Relaxed structures: Ga2PAs

In Ga2PAs, a fraction x of the As atoms was replaced by Sb. Every composition used one cell of 8 atoms with 2 of these sites, and the atoms and the lattice relaxed.

Ga2PAs (I-42d), relaxed in LDA (GPAW):
{"group": "I-42d", "cell": {"a": 5.533, "c": 11.057}, "sites": [["As", "4b", 0, 0, 0.5], ["Ga", "8d", 0.2386, 0.75, 0.125], ["P", "4a", 0, 0, 0]]}

Ga2PAs (I-42d), relaxed in r2SCAN+D3(BJ)-ATM (our DFT code):
{"group": "I-42d", "cell": {"a": 5.538, "c": 11.066}, "sites": [["As", "4b", 0, 0, 0.5], ["Ga", "8d", 0.2378, 0.75, 0.125], ["P", "4a", 0, 0, 0]]}

Ga4P2SbAs (I-4), relaxed in LDA (GPAW):
{"group": "I-4", "cell": {"a": 5.639, "c": 11.232}, "sites": [["As", "2d", 0, 0.5, 0.75], ["Ga", "8g", 0.2272, 0.7607, 0.1289], ["P", "2a", 0, 0, 0], ["P", "2c", 0, 0.5, 0.25], ["Sb", "2b", 0, 0, 0.5]]}

Ga4P2SbAs (I-4), relaxed in r2SCAN+D3(BJ)-ATM (our DFT code):
{"group": "I-4", "cell": {"a": 5.656, "c": 11.264}, "sites": [["As", "2d", 0, 0.5, 0.75], ["Ga", "8g", 0.2256, 0.7615, 0.1292], ["P", "2a", 0, 0, 0], ["P", "2c", 0, 0.5, 0.25], ["Sb", "2b", 0, 0, 0.5]]}

Ga2PSb (I-42d), relaxed in r2SCAN+D3(BJ)-ATM (our DFT code):
{"group": "I-42d", "cell": {"a": 5.772, "c": 11.449}, "sites": [["Ga", "8d", 0.2126, 0.75, 0.125], ["P", "4a", 0, 0, 0], ["Sb", "4b", 0, 0, 0.5]]}

Ga2PSb (I-42d), relaxed in LDA (CP2K):
{"group": "I-42d", "cell": {"a": 5.732, "c": 11.374}, "sites": [["Ga", "8d", 0.213, 0.75, 0.125], ["P", "4a", 0, 0, 0], ["Sb", "4b", 0, 0, 0.5]]}
